Relaxed structures: Ga5Al3Se8

In Ga5Al3Se8, every Se atom was replaced by S or Te. Each began in the structure of Ga5Al3Se8, and the atoms and the lattice relaxed within its symmetry.

Ga5Al3Te8 (P3m1), held on the lattice of Ga5Al3Se8, relaxed in PBE+D3(BJ) (VASP):
{"group": "P3m1", "cell": {"a": 3.756, "c": 32.021}, "sites": [["Al", "1a", 0, 0, 0.4638], ["Al", "1b", "1/3", "2/3", 0.2127], ["Al", "1c", "2/3", "1/3", 0.7138], ["Ga", "1a", 0, 0, 0.0376], ["Ga", "1a", 0, 0, 0.5386], ["Ga", "1a", 0, 0, 0.9641], ["Ga", "1b", "1/3", "2/3", 0.2875], ["Ga", "1c", "2/3", "1/3", 0.7886], ["Te", "1a", 0, 0, 0.1696], ["Te", "1a", 0, 0, 0.3311], ["Te", "1a", 0, 0, 0.6707], ["Te", "1a", 0, 0, 0.8322], ["Te", "1b", "1/3", "2/3", 0.4205], ["Te", "1b", "1/3", "2/3", 0.5822], ["Te", "1c", "2/3", "1/3", 0.0811], ["Te", "1c", "2/3", "1/3", 0.9208]]}
